Computed properties of RbTl2TaSe4 (I-42m)

This crystal was modelled from RbTl2NbSe4 (I-42m) by replacing Nb by Ta.

Method
The geometry is from PBEsol (GPAW, 550 eV cutoff) under symmetry constraints. Single-point runs followed with the hybrid HSE06 (VASP). Values from the machine-learned potential PET-OMat-S and r2SCAN (VASP) follow a separate relaxation.

Computing times, on virtual CPUs of a shared AMD EPYC server
Method | k-points | One run
PBEsol (GPAW) | 4×4×4 | 1.9 min on 2 CPUs
r2SCAN (VASP) | 4×4×4 | not given
DD-r2SCANH (VASP) | 3×3×3 | not given
HSE06 (VASP) | 3×3×3 | not given
RPA@r2SCAN (VASP) | n/a | not given
PET-OMat-S | n/a | under 1 s on 1 CPU
One run is the wall time to compute the 8-atom cell from scratch, at fixed geometry with those k-points, plus any analysis of its bands, orbitals and charges, which differs between methods. One run of DD-r2SCANH (VASP) leaves out the run for its permittivity. Semilocal runs correct the energies, forces and stresses of HSE06 (VASP) for a coarse k-mesh, and a single run's time leaves them out. The RPA's time for a cell covers about twenty starts of its program, on the primitive cell and several k-meshes, which count as one run.

Spin-orbit coupling is left out of the properties listed below, though the crystal holds Tl. The HSE06 k-mesh is coarse, which can put its gap about 0.05 eV off.

Properties
Property | PBEsol | HSE06 | PET-OMat-S | r2SCAN
Band gap (eV) | 2.05 | 2.84 | n/a | 2.61
Formation energy (eV/atom) | −0.702 | n/a | −0.786 | −0.930
Volume per atom (Å³) | 31.25 | n/a | 34.67 | 33.13
Bulk modulus (GPa) | 20 | n/a | n/a | 19
Harmonic-mean electron mass (m_e) | 1.003 | 1.012 | n/a | 1.098
Harmonic-mean hole mass (m_e) | 0.54 | 0.53 | n/a | 0.63
Shear modulus (GPa) | 6 | n/a | n/a | 6

In PBEsol the gap is indirect; the valence edge is mainly Se p and Tl s; the conduction edge is mainly Ta d. GAM in the program VASP disagrees on the harmonic-mean electron mass, giving 2.193 m_e.

Stability
At 0 K, PBEsol finds no imaginary vibration at the zone centre, though GAM in the program VASP finds almost no stiffness against one strain. The RPA's numerical error is about 5 meV per atom in a crystal with a clear gap and 15 in one without, or at times three times that, so it doesn't resolve smaller differences. In RPA@r2SCAN (VASP), at the PBEsol geometry and so with some strain energy, this crystal's formation energy from the elements is −0.872 eV/atom.

Structure
The crystal is tetragonal (I-42m). Its primitive cell in extended XYZ format, in Å:
8
Lattice="-3.8999 3.8999 4.1097 3.8999 -3.8999 4.1097 3.8999 3.8999 -4.1097" pbc="T T T"
Se 1.42 1.42 2.795
Se 1.42 -1.42 5.424
Se 2.48 2.48 -1.314
Se -1.42 1.42 5.424
Rb 0 0 0
Ta 0 0 4.11
Tl 0 3.9 0
Tl 3.9 0 0